Relaxed structures: InPS4

In InPS4, every In atom was replaced by Y or La. Each began in the structure of InPS4, and the atoms and the lattice relaxed within its symmetry.

InPS4 (I-4), relaxed in PBEsol (VASP):
{"group": "I-4", "cell": {"a": 5.649, "c": 8.962}, "sites": [["In", "2a", 0, 0, 0], ["P", "2c", 0, 0.5, 0.25], ["S", "8g", 0.1927, 0.7409, 0.3704]]}

YPS4 (I-4), unstable to distortion according to a learned potential, relaxed in PBEsol (VASP):
{"group": "I-4", "cell": {"a": 6.185, "c": 6.92}, "sites": [["P", "2c", 0, 0.5, 0.25], ["S", "8g", 0.1591, 0.7493, 0.3863], ["Y", "2a", 0, 0, 0]]}

YPS4 (I-4), held on the lattice of InPS4, relaxed in PBEsol (VASP):
{"group": "I-4", "cell": {"a": 5.649, "c": 8.962}, "sites": [["P", "2c", 0, 0.5, 0.25], ["S", "8g", 0.1661, 0.7567, 0.3724], ["Y", "2a", 0, 0, 0]]}
